Relaxed structures: LiTaPtZn

In LiTaPtZn, every Zn atom was replaced by Cd or Hg. Each began in the structure of LiTaPtZn, and the atoms and the lattice relaxed within its symmetry.

LiTaPtZn (F-43m), relaxed in rSCAN (GPAW):
{"group": "F-43m", "cell": {"a": 6.138}, "sites": [["Li", "4a", 0, 0, 0], ["Pt", "4b", 0, 0, 0.5], ["Ta", "4c", 0.25, 0.25, 0.25], ["Zn", "4d", 0.25, 0.25, 0.75]]}

LiTaPtCd (F-43m), relaxed in PBEsol (Quantum ESPRESSO):
{"group": "F-43m", "cell": {"a": 6.287}, "sites": [["Cd", "4d", 0.25, 0.25, 0.75], ["Li", "4a", 0, 0, 0], ["Pt", "4b", 0, 0, 0.5], ["Ta", "4c", 0.25, 0.25, 0.25]]}

LiTaPtCd (F-43m), relaxed in LDA (GPAW):
{"group": "F-43m", "cell": {"a": 6.234}, "sites": [["Cd", "4d", 0.25, 0.25, 0.75], ["Li", "4a", 0, 0, 0], ["Pt", "4b", 0, 0, 0.5], ["Ta", "4c", 0.25, 0.25, 0.25]]}

LiTaPtCd (F-43m), relaxed in rSCAN (GPAW):
{"group": "F-43m", "cell": {"a": 6.328}, "sites": [["Cd", "4d", 0.25, 0.25, 0.75], ["Li", "4a", 0, 0, 0], ["Pt", "4b", 0, 0, 0.5], ["Ta", "4c", 0.25, 0.25, 0.25]]}

LiTaPtCd (F-43m), relaxed in HSE12s (VASP):
{"group": "F-43m", "cell": {"a": 6.305}, "sites": [["Cd", "4d", 0.25, 0.25, 0.75], ["Li", "4a", 0, 0, 0], ["Pt", "4b", 0, 0, 0.5], ["Ta", "4c", 0.25, 0.25, 0.25]]}

LiTaPtHg (F-43m), relaxed in PBEsol (Quantum ESPRESSO):
{"group": "F-43m", "cell": {"a": 6.305}, "sites": [["Hg", "4d", 0.25, 0.25, 0.75], ["Li", "4a", 0, 0, 0], ["Pt", "4b", 0, 0, 0.5], ["Ta", "4c", 0.25, 0.25, 0.25]]}

LiTaPtHg (F-43m), relaxed in LDA (GPAW):
{"group": "F-43m", "cell": {"a": 6.262}, "sites": [["Hg", "4d", 0.25, 0.25, 0.75], ["Li", "4a", 0, 0, 0], ["Pt", "4b", 0, 0, 0.5], ["Ta", "4c", 0.25, 0.25, 0.25]]}

LiTaPtHg (F-43m), relaxed in rSCAN (GPAW):
{"group": "F-43m", "cell": {"a": 6.355}, "sites": [["Hg", "4d", 0.25, 0.25, 0.75], ["Li", "4a", 0, 0, 0], ["Pt", "4b", 0, 0, 0.5], ["Ta", "4c", 0.25, 0.25, 0.25]]}

LiTaPtHg (F-43m), relaxed in HSE12s (VASP):
{"group": "F-43m", "cell": {"a": 6.313}, "sites": [["Hg", "4d", 0.25, 0.25, 0.75], ["Li", "4a", 0, 0, 0], ["Pt", "4b", 0, 0, 0.5], ["Ta", "4c", 0.25, 0.25, 0.25]]}

LiTaPtHg (F-43m), held on the lattice of LiTaPtZn, relaxed in r2SCAN (VASP):
{"group": "F-43m", "cell": {"a": 6.139}, "sites": [["Hg", "4d", 0.25, 0.25, 0.75], ["Li", "4a", 0, 0, 0], ["Pt", "4b", 0, 0, 0.5], ["Ta", "4c", 0.25, 0.25, 0.25]]}

LiTaPtHg (F-43m), held on the lattice of LiTaPtZn, relaxed in PBEsol (Quantum ESPRESSO):
{"group": "F-43m", "cell": {"a": 6.102}, "sites": [["Hg", "4d", 0.25, 0.25, 0.75], ["Li", "4a", 0, 0, 0], ["Pt", "4b", 0, 0, 0.5], ["Ta", "4c", 0.25, 0.25, 0.25]]}

LiTaPtHg (F-43m), held on the lattice of LiTaPtZn, relaxed in LDA (GPAW):
{"group": "F-43m", "cell": {"a": 6.054}, "sites": [["Hg", "4d", 0.25, 0.25, 0.75], ["Li", "4a", 0, 0, 0], ["Pt", "4b", 0, 0, 0.5], ["Ta", "4c", 0.25, 0.25, 0.25]]}

LiTaPtHg (F-43m), held on the lattice of LiTaPtZn, relaxed in rSCAN (GPAW):
{"group": "F-43m", "cell": {"a": 6.138}, "sites": [["Hg", "4d", 0.25, 0.25, 0.75], ["Li", "4a", 0, 0, 0], ["Pt", "4b", 0, 0, 0.5], ["Ta", "4c", 0.25, 0.25, 0.25]]}

LiTaPtHg (F-43m), held on the lattice of LiTaPtZn, relaxed in HSE12s (VASP):
{"group": "F-43m", "cell": {"a": 6.12}, "sites": [["Hg", "4d", 0.25, 0.25, 0.75], ["Li", "4a", 0, 0, 0], ["Pt", "4b", 0, 0, 0.5], ["Ta", "4c", 0.25, 0.25, 0.25]]}
